Orthorhombic HfRhSn from first principles

HfRhSn was modelled from HfRhGe (Pnma) by replacing Ge by Sn.

r2SCAN: meta-GGA DFT, gave the structure
HSE06: hybrid DFT, relaxed for itself
PBEsol: plane-wave DFT, relaxed for itself
PET-OMAD-S: machine-learned potential, relaxed for itself

Computing times, on virtual CPUs of a shared AMD EPYC server
Method | k-points | One run
r2SCAN | 5×8×4 | 2.3 min on 1 CPU
PBEsol | 5×8×4 | 94 s on 1 CPU
r2SCAN+rVV10 | 5×8×4 | 39 s on 2 CPUs
HSE06 | 5×8×4 | 58 s on 12 CPUs
HISS | 5×8×4 | 83 s on 8 CPUs
PET-OMAD-S | n/a | under 1 s on 1 CPU
PBEsol+DMFT (w2dynamics) | 8×6×4 | not given
One run is the wall time to compute the 12-atom cell from scratch, at fixed geometry with those k-points, plus any analysis of its bands, orbitals and charges, which differs between methods. DMFT's k-points and times are for primitive cells, which can have fewer atoms, and one run covers its bands and all the iterations of its loop.

HSE06 tends to make a metal's bands too wide and its moments too large, so a GGA is often nearer to measurement. The density of states is a broadened average over interpolated bands, and can be 20% or more from the value at the Fermi level itself.

{"space_group": "Pnma (No. 62)", "abc_angstrom": [6.854, 4.257, 7.875], "angles": [90, 90, 90], "sites": [["Sn", "4c", 0.2398, 0.25, 0.0939], ["Rh", "4c", 0.1279, 0.25, 0.422], ["Hf", "4c", 0.0179, 0.25, 0.7717]]}

At 0 K, PBEsol finds no imaginary vibration at the zone centre.

Property | Method and value
Formation energy (eV/atom) | r2SCAN gives −0.650, HSE06 gives −0.774, PBEsol gives −0.644, PET-OMAD-S gives −0.650
Volume per atom (Å³) | r2SCAN gives 19.15, HSE06 gives 19.05, PBEsol gives 18.72, PET-OMAD-S gives 18.74
Bulk modulus (GPa) | r2SCAN gives 132, PBEsol gives 139, PET-OMAD-S gives 128
Density of states within 0.4 eV of E_F (states/eV per atom) | r2SCAN gives 0.53, HSE06 gives 0.45, PBEsol gives 0.56
Shear modulus (GPa) | r2SCAN gives 52, PBEsol gives 51, PET-OMAD-S gives 42
Debye temperature from elasticity (K) | r2SCAN gives 265, PBEsol gives 261, PET-OMAD-S gives 239
Highest phonon at Γ (cm⁻¹) | PBEsol gives 222, PET-OMAD-S gives 213

It has no band gap in r2SCAN, and the states at the Fermi level are mainly Hf d and Rh d. It has none in HSE06 or HISS either. Dynamical mean-field theory (PBEsol+DMFT in w2dynamics; U = 4.5 eV and J = 0.67 eV on Rh d) describes the paramagnet at 600 K. Such results depend on U and J. The paramagnet is a Fermi liquid. It has a mass enhancement of 1.1 and no large unscreened d moment.

A sample of this composition has been made, with a cell that fits P-62c (Zumdick et al., 1999).